Relaxed structures: Al2TeS

In Al2TeS, every Al atom was replaced by Ga, Hg or Pb. Each began in the structure of Al2TeS, and the atoms and the lattice relaxed within its symmetry.

Al2TeS (P4/mmm), unstable to distortion according to a learned potential, relaxed in SCAN (VASP):
{"group": "P4/mmm", "cell": {"a": 3.93, "c": 5.523}, "sites": [["Al", "1a", 0, 0, 0], ["Al", "1d", 0.5, 0.5, 0.5], ["S", "1b", 0, 0, 0.5], ["Te", "1c", 0.5, 0.5, 0]]}

Al2TeS (P4/mmm), unstable to distortion according to a learned potential, relaxed in LDA (CP2K):
{"group": "P4/mmm", "cell": {"a": 3.885, "c": 5.465}, "sites": [["Al", "1a", 0, 0, 0], ["Al", "1d", 0.5, 0.5, 0.5], ["S", "1b", 0, 0, 0.5], ["Te", "1c", 0.5, 0.5, 0]]}

Ga2TeS (P4/mmm), unstable to distortion according to a learned potential, relaxed in r2SCAN (VASP):
{"group": "P4/mmm", "cell": {"a": 3.959, "c": 5.554}, "sites": [["Ga", "1a", 0, 0, 0], ["Ga", "1d", 0.5, 0.5, 0.5], ["S", "1b", 0, 0, 0.5], ["Te", "1c", 0.5, 0.5, 0]]}

Ga2TeS (P4/mmm), unstable to distortion according to a learned potential, relaxed in SCAN (VASP):
{"group": "P4/mmm", "cell": {"a": 3.946, "c": 5.54}, "sites": [["Ga", "1a", 0, 0, 0], ["Ga", "1d", 0.5, 0.5, 0.5], ["S", "1b", 0, 0, 0.5], ["Te", "1c", 0.5, 0.5, 0]]}

Ga2TeS (P4/mmm), unstable to distortion according to a learned potential, relaxed in LDA (CP2K):
{"group": "P4/mmm", "cell": {"a": 3.901, "c": 5.482}, "sites": [["Ga", "1a", 0, 0, 0], ["Ga", "1d", 0.5, 0.5, 0.5], ["S", "1b", 0, 0, 0.5], ["Te", "1c", 0.5, 0.5, 0]]}

Hg2TeS (P4/mmm), unstable to distortion according to a learned potential, relaxed in r2SCAN (VASP):
{"group": "P4/mmm", "cell": {"a": 4.142, "c": 5.821}, "sites": [["Hg", "1a", 0, 0, 0], ["Hg", "1d", 0.5, 0.5, 0.5], ["S", "1b", 0, 0, 0.5], ["Te", "1c", 0.5, 0.5, 0]]}

Hg2TeS (P4/mmm), unstable to distortion according to a learned potential, relaxed in SCAN (VASP):
{"group": "P4/mmm", "cell": {"a": 4.095, "c": 5.777}, "sites": [["Hg", "1a", 0, 0, 0], ["Hg", "1d", 0.5, 0.5, 0.5], ["S", "1b", 0, 0, 0.5], ["Te", "1c", 0.5, 0.5, 0]]}

Hg2TeS (P4/mmm), unstable to distortion according to a learned potential, relaxed in LDA (CP2K):
{"group": "P4/mmm", "cell": {"a": 4.064, "c": 5.71}, "sites": [["Hg", "1a", 0, 0, 0], ["Hg", "1d", 0.5, 0.5, 0.5], ["S", "1b", 0, 0, 0.5], ["Te", "1c", 0.5, 0.5, 0]]}

Pb2TeS (P4/mmm), unstable to distortion according to a learned potential, relaxed in SCAN (VASP):
{"group": "P4/mmm", "cell": {"a": 4.421, "c": 6.256}, "sites": [["Pb", "1a", 0, 0, 0], ["Pb", "1d", 0.5, 0.5, 0.5], ["S", "1b", 0, 0, 0.5], ["Te", "1c", 0.5, 0.5, 0]]}

Ga2TeS (P4/mmm), held on the lattice of Al2TeS, relaxed in r2SCAN (VASP):
{"group": "P4/mmm", "cell": {"a": 3.937, "c": 5.535}, "sites": [["Ga", "1a", 0, 0, 0], ["Ga", "1d", 0.5, 0.5, 0.5], ["S", "1b", 0, 0, 0.5], ["Te", "1c", 0.5, 0.5, 0]]}

Ga2TeS (P4/mmm), held on the lattice of Al2TeS, relaxed in PBEsol (VASP):
{"group": "P4/mmm", "cell": {"a": 3.908, "c": 5.502}, "sites": [["Ga", "1a", 0, 0, 0], ["Ga", "1d", 0.5, 0.5, 0.5], ["S", "1b", 0, 0, 0.5], ["Te", "1c", 0.5, 0.5, 0]]}

Ga2TeS (P4/mmm), held on the lattice of Al2TeS, relaxed in SCAN (VASP):
{"group": "P4/mmm", "cell": {"a": 3.93, "c": 5.523}, "sites": [["Ga", "1a", 0, 0, 0], ["Ga", "1d", 0.5, 0.5, 0.5], ["S", "1b", 0, 0, 0.5], ["Te", "1c", 0.5, 0.5, 0]]}

Ga2TeS (P4/mmm), held on the lattice of Al2TeS, relaxed in LDA (CP2K):
{"group": "P4/mmm", "cell": {"a": 3.885, "c": 5.465}, "sites": [["Ga", "1a", 0, 0, 0], ["Ga", "1d", 0.5, 0.5, 0.5], ["S", "1b", 0, 0, 0.5], ["Te", "1c", 0.5, 0.5, 0]]}
